Relaxed structures: HfTiO4

In HfTiO4, one Ti atom in 4 was replaced by Zr or Pd. All runs used one cell of 24 atoms, in which the atoms and the lattice relaxed.

Zr substituting for Ti in HfTiO4 (P21/m), 1 in 4, relaxed in PBEsol (VASP):
24
Lattice="-6.2728 3.9033 -0.0148 6.2728 3.9033 0.0148 -0.0204 -3.9033 -9.3139" pbc="T T T"
O -3.173 0.976 -8.503
O 3.104 0.976 -8.453
Ti -3.156 -0.957 -8.077
Ti 3.117 -0.994 -8.062
O 1.602 -1.019 -7.077
O -1.641 -0.932 -7.106
O -1.641 2.884 -7.106
O 1.602 2.971 -7.077
Hf -0.024 -0.977 -6.032
Hf -0.024 2.929 -6.032
O 0.016 0.976 -5.468
O -0.16 4.879 -5.466
O 0.057 -0.979 -3.924
O 0.057 2.931 -3.924
Hf 0.102 0.976 -3.347
Hf -0.092 4.879 -3.343
O -1.513 0.976 -2.326
O 1.495 4.879 -2.268
O 1.655 0.976 -2.171
O -1.672 4.879 -2.218
Ti -3.138 4.879 -1.157
Zr 3.136 4.879 -1.225
O 3.158 2.878 -0.695
O -3.115 2.977 -0.71

Pd substituting for Ti in HfTiO4 (P21/m), 1 in 4, relaxed in PBEsol (VASP):
24
Lattice="-6.0611 3.9043 0.0039 6.0611 3.9043 -0.0039 0.0032 -3.9043 -9.3978" pbc="T T T"
O -3.023 0.976 -8.634
O 3.042 0.976 -8.539
Ti 3.039 -1.05 -8.185
Ti -3.022 -0.902 -8.181
O -1.55 -0.975 -7.167
O 1.575 -0.974 -7.161
O -1.55 2.927 -7.167
O 1.575 2.926 -7.161
Hf 0.01 -0.976 -6.022
Hf 0.01 2.928 -6.022
O -0.009 0.976 -5.47
O 0.048 4.88 -5.472
O -0.018 -0.977 -3.923
O -0.018 2.929 -3.923
Hf -0.093 0.976 -3.337
Hf 0.079 4.88 -3.339
O -1.76 0.976 -2.461
O 1.746 4.88 -2.466
O 1.52 0.976 -2.218
O -1.536 4.88 -2.217
Ti -3.036 4.88 -1.237
Pd 3.024 4.88 -1.032
O 3.024 2.898 -0.722
O -3.038 2.959 -0.718
